Relaxed structures: PtAgBi2O6

One point defect at a time was put into PtAgBi2O6: O vacancy (3-fold site); Ag-on-Bi antisite (site 2 of 2); H interstitial. The perfect cell has 30 atoms. Its lattice was held, and the atoms relaxed.

PtAgBi2O6 (R3), relaxed in PBEsol:
{"group": "R3", "cell": {"a": 5.755, "c": 15.132}, "sites": [["Ag", "3a", 0, 0, 0.9932], ["Bi", "3a", 0, 0, 0.237], ["Bi", "3a", 0, 0, 0.7614], ["O", "9b", 0.0489, 0.3574, 0.154], ["O", "9b", 0.0717, 0.6814, 0.3066], ["Pt", "3a", 0, 0, 0.5569]]}

A neutral O vacancy (3-fold site) in PtAgBi2O6 (R3), 30-atom cell, relaxed in PBEsol:
29
Lattice="-5.755 0 0 2.8775 -4.984 0 0 0 15.1321" pbc="T T T"
Ag 2.803 -4.95 0.206
O -2.063 -2.931 0.366
O -4.507 -1.734 0.407
O -2.275 -0.216 0.351
Bi -0.04 -3.271 1.485
Pt -2.905 -1.626 1.607
O -1.149 -1.621 2.522
O -3.815 -3.118 2.633
O -3.65 -0.09 2.685
Bi -2.807 -4.85 3.805
O -1.992 -3.129 4.866
Ag 0.032 -3.552 5.39
O -4.657 -1.426 5.728
O -1.361 -0.121 5.716
Bi -2.678 -1.871 6.516
Pt -5.57 -0.177 7.016
O -3.565 -3.672 8.004
O -3.864 -0.322 8.08
Bi 0.051 -3.412 8.61
Ag -2.966 -1.71 9.783
O 0.681 -4.592 10.401
O -1.66 -3.321 10.45
O 0.632 -1.912 10.475
Bi 2.794 -4.94 11.471
Pt -0.116 -3.274 11.695
O -1.076 -4.722 12.731
O 1.607 -3.415 12.734
O -0.857 -1.736 12.75
Bi -2.981 -1.631 13.642

A neutral Ag-on-Bi antisite (site 2 of 2) in PtAgBi2O6 (R3), 30-atom cell, relaxed in PBEsol:
30
Lattice="-5.755 0 0 2.8775 -4.984 0 0 0 15.1321" pbc="T T T"
O -2.004 -2.981 0.491
O -4.457 -1.758 0.491
O -2.171 -0.246 0.491
Ag 0 0 0.531
Bi 0 -3.323 1.605
Pt -2.878 -1.661 1.726
O -3.84 -3.083 2.732
O -1.165 -1.784 2.732
O -3.628 -0.117 2.732
Ag 0 0 3.56
Ag 0 -3.323 4.685
O -2.086 -3.55 5.554
O -4.909 -1.403 5.554
O -1.638 -0.031 5.554
Bi -2.878 -1.661 6.438
Pt 0 0 6.675
O -3.598 -3.416 7.723
O -0.998 -1.408 7.723
O -4.037 -0.16 7.723
Bi 0 -3.323 8.572
Ag -2.878 -1.661 10.167
O 0.874 -4.612 10.435
O -1.554 -3.434 10.435
O 0.68 -1.921 10.435
Bi 0 0 11.532
Pt 0 -3.323 11.681
O -0.905 -4.788 12.725
O 1.722 -3.374 12.725
O -0.817 -1.806 12.725
Bi -2.878 -1.661 13.734

A neutral H interstitial in PtAgBi2O6 (R3), 30-atom cell, relaxed in PBEsol:
31
Lattice="-5.755 0 0 2.8775 -4.984 0 0 0 15.1321" pbc="T T T"
O -4.453 -1.66 0.331
O -2.236 -3.041 0.436
O -2.138 -0.361 0.484
Bi -0.048 -3.447 1.35
Pt -3.023 -1.703 1.688
O -3.648 -0.079 2.743
O 1.719 -3.072 2.76
O -1.436 -1.96 2.951
Bi -2.892 -4.944 3.629
H -1.773 -2.347 3.797
O -2.158 -3.574 5.319
Ag 0.051 -3.269 5.309
O -4.922 -1.237 5.452
O -1.523 -0.016 5.468
Bi -2.871 -1.585 6.535
Pt -2.852 -4.911 6.719
O -3.602 -3.376 7.817
O -0.91 -1.321 7.826
O -4.004 -0.044 7.777
Bi 0.036 -3.26 8.715
Ag -2.837 -1.637 9.848
O 0.808 -4.639 10.542
O -1.532 -3.32 10.558
O 0.806 -1.957 10.573
Bi -2.855 -4.977 11.515
Pt 0.018 -3.315 11.815
O -1.006 -4.69 12.862
O 1.715 -3.522 12.879
O -0.668 -1.741 12.865
Bi -2.897 -1.689 13.744
Ag -0.053 -0.028 14.764
